Relaxed structures: TaMnGe

Films of TaMnGe with (10-10) faces were cut to different thicknesses. Each has the bulk's composition, and bare surfaces. The in-plane lattice was held at the bulk's, and all atoms relaxed.

TaMnGe (P-62m), spin-polarized, relaxed in r2SCAN (doubtful):
{"group": "P-62m", "cell": {"a": 6.561, "c": 3.665}, "sites": [["Ge", "1a", 0, 0, 0], ["Ge", "2d", "1/3", "2/3", 0.5], ["Mn", "3g", 0, 0.2492, 0.5], ["Ta", "3f", 0, 0.5838, 0]]}

The (10-10) surface of TaMnGe (P-62m), 5.6 Å film, spin-polarized, relaxed in PBEsol:
9
Lattice="3.5306 0 0 0 6.4129 0 0 0 17.5868" pbc="T T F"
Ge 1.765 0.109 6.741
Ta 0 4.533 6.742
Mn 1.765 2.561 7.24
Ta 0 0.318 8.793
Ge 0 2.946 8.793
Mn 1.765 4.775 8.793
Mn 1.765 2.561 10.347
Ge 1.765 0.109 10.846
Ta 0 4.533 10.845

The (10-10) surface of TaMnGe (P-62m), 5.6 Å film, spin-polarized, relaxed in r2SCAN (doubtful):
9
Lattice="3.6649 0 0 0 6.5609 0 0 0 17.5868" pbc="T T F"
Ge 1.832 0.092 6.789
Ta 0 4.808 6.953
Mn 1.832 2.547 7.061
Ta 0 0.37 8.793
Ge 0 2.958 8.793
Mn 1.832 4.74 8.793
Mn 1.832 2.547 10.525
Ta 0 4.808 10.633
Ge 1.832 0.092 10.797

The (10-10) surface of TaMnGe (P-62m), 11.1 Å film, spin-polarized, relaxed in PBEsol:
18
Lattice="3.5306 0 0 0 6.4129 0 0 0 23.1399" pbc="T T F"
Ge 1.765 0.144 6.595
Ta 0 4.587 6.789
Mn 1.765 2.442 7.407
Mn 1.765 4.783 8.548
Ta 0 0.535 8.658
Ge 0 3.147 8.915
Mn 1.765 2.379 10.273
Ge 1.765 6.348 10.505
Ta 0 4.493 11.185
Ta 0 1.286 11.954
Ge 1.765 3.142 12.635
Mn 1.765 5.586 12.867
Ge 0 6.353 14.225
Ta 0 3.742 14.482
Mn 1.765 1.577 14.592
Mn 1.765 5.648 15.733
Ta 0 1.38 16.351
Ge 1.765 3.351 16.545

The (10-10) surface of TaMnGe (P-62m), 11.1 Å film, spin-polarized, relaxed in r2SCAN (doubtful):
18
Lattice="3.6649 0 0 0 6.5609 0 0 0 23.1399" pbc="T T F"
Ge 1.832 0.086 6.728
Ta 0 4.758 6.657
Mn 1.832 2.564 7.094
Ge 0 3.19 8.743
Mn 1.832 4.885 8.667
Ta 0 0.514 8.758
Mn 1.832 2.429 10.17
Ge 1.832 6.505 10.592
Ta 0 4.594 11.095
Ta 0 1.313 12.045
Ge 1.832 3.224 12.548
Mn 1.832 5.71 12.97
Ta 0 3.794 14.382
Ge 0 6.47 14.397
Mn 1.832 1.604 14.473
Mn 1.832 5.844 16.046
Ge 1.832 3.366 16.412
Ta 0 1.477 16.483

The (10-10) surface of TaMnGe (P-62m), 16.7 Å film, spin-polarized, relaxed in PBEsol:
27
Lattice="3.5306 0 0 0 6.4129 0 0 0 28.6929" pbc="T T F"
Ge 1.765 0.142 6.612
Ta 0 4.585 6.787
Mn 1.765 2.452 7.394
Mn 1.765 4.804 8.589
Ta 0 0.519 8.683
Ge 0 3.147 8.9
Mn 1.765 2.393 10.228
Ge 1.765 6.389 10.558
Ta 0 4.529 11.145
Ta 0 1.291 12.037
Ge 1.765 3.18 12.514
Mn 1.765 5.61 12.961
Mn 1.765 1.56 14.346
Ta 0 3.748 14.346
Ge 0 6.396 14.346
Mn 1.765 5.61 15.732
Ge 1.765 3.18 16.179
Ta 0 1.291 16.656
Ta 0 4.529 17.548
Ge 1.765 6.389 18.135
Mn 1.765 2.393 18.465
Ge 0 3.147 19.793
Ta 0 0.519 20.01
Mn 1.765 4.804 20.104
Mn 1.765 2.452 21.299
Ta 0 4.585 21.906
Ge 1.765 0.142 22.081

The (10-10) surface of TaMnGe (P-62m), 16.7 Å film, spin-polarized, relaxed in r2SCAN (doubtful):
27
Lattice="3.6649 0 0 0 6.5609 0 0 0 28.6929" pbc="T T F"
Ta 0 4.78 6.583
Ge 1.832 0.106 6.673
Mn 1.832 2.589 7.008
Mn 1.832 4.904 8.604
Ta 0 0.533 8.698
Ge 0 3.21 8.666
Mn 1.832 2.444 10.088
Ge 1.832 6.522 10.534
Ta 0 4.609 11.028
Ta 0 1.326 11.988
Ge 1.832 3.242 12.456
Mn 1.832 5.707 12.915
Mn 1.832 1.595 14.346
Ta 0 3.797 14.346
Ge 0 6.514 14.346
Mn 1.832 5.707 15.778
Ge 1.832 3.242 16.237
Ta 0 1.326 16.705
Ta 0 4.609 17.665
Ge 1.832 6.522 18.159
Mn 1.832 2.444 18.605
Ta 0 0.533 19.995
Ge 0 3.21 20.027
Mn 1.832 4.904 20.089
Mn 1.832 2.589 21.685
Ge 1.832 0.106 22.02
Ta 0 4.78 22.11

The (10-10) surface of TaMnGe (P-62m), 22.2 Å film, spin-polarized, relaxed in PBEsol:
36
Lattice="3.5306 0 0 0 6.4129 0 0 0 34.246" pbc="T T F"
Ge 1.765 0.146 6.61
Ta 0 4.59 6.786
Mn 1.765 2.457 7.392
Mn 1.765 4.807 8.585
Ta 0 0.525 8.68
Ge 0 3.151 8.899
Mn 1.765 2.397 10.229
Ge 1.765 6.392 10.552
Ta 0 4.532 11.146
Ta 0 1.294 12.032
Ge 1.765 3.184 12.52
Mn 1.765 5.616 12.952
Ge 0 6.4 14.34
Mn 1.765 1.567 14.357
Ta 0 3.751 14.357
Mn 1.765 5.608 15.709
Ge 1.765 3.195 16.206
Ta 0 1.311 16.633
Ta 0 4.517 17.613
Ge 1.765 6.401 18.04
Mn 1.765 2.401 18.537
Ta 0 0.545 19.889
Ge 0 3.193 19.906
Mn 1.765 4.774 19.889
Mn 1.765 2.41 21.294
Ge 1.765 6.39 21.726
Ta 0 4.501 22.214
Ta 0 1.325 23.1
Ge 1.765 3.185 23.694
Mn 1.765 5.604 24.017
Ge 0 6.358 25.347
Ta 0 3.732 25.566
Mn 1.765 1.6 25.661
Mn 1.765 5.663 26.854
Ta 0 1.383 27.46
Ge 1.765 3.353 27.636

The (10-10) surface of TaMnGe (P-62m), 22.2 Å film, spin-polarized, relaxed in r2SCAN (doubtful):
36
Lattice="3.6649 0 0 0 6.5609 0 0 0 34.246" pbc="T T F"
Ta 0 4.791 6.516
Ge 1.832 0.117 6.605
Mn 1.832 2.6 6.943
Mn 1.832 4.915 8.537
Ta 0 0.544 8.631
Ge 0 3.222 8.6
Mn 1.832 2.454 10.021
Ge 1.832 6.531 10.468
Ta 0 4.618 10.964
Ta 0 1.335 11.922
Ge 1.832 3.25 12.392
Mn 1.832 5.715 12.849
Mn 1.832 1.605 14.281
Ta 0 3.802 14.287
Ge 0 6.528 14.279
Mn 1.832 5.714 15.697
Ge 1.832 3.251 16.178
Ta 0 1.336 16.645
Ta 0 4.616 17.601
Ge 1.832 6.532 18.068
Mn 1.832 2.433 18.549
Ta 0 0.521 19.959
Ge 0 3.247 19.967
Mn 1.832 4.886 19.965
Mn 1.832 2.435 21.397
Ge 1.832 6.531 21.855
Ta 0 4.616 22.324
Ta 0 1.337 23.282
Ge 1.832 3.25 23.778
Mn 1.832 5.734 24.225
Ta 0 3.825 25.615
Ge 0 6.502 25.646
Mn 1.832 1.635 25.709
Mn 1.832 5.88 27.303
Ge 1.832 3.398 27.641
Ta 0 1.51 27.73
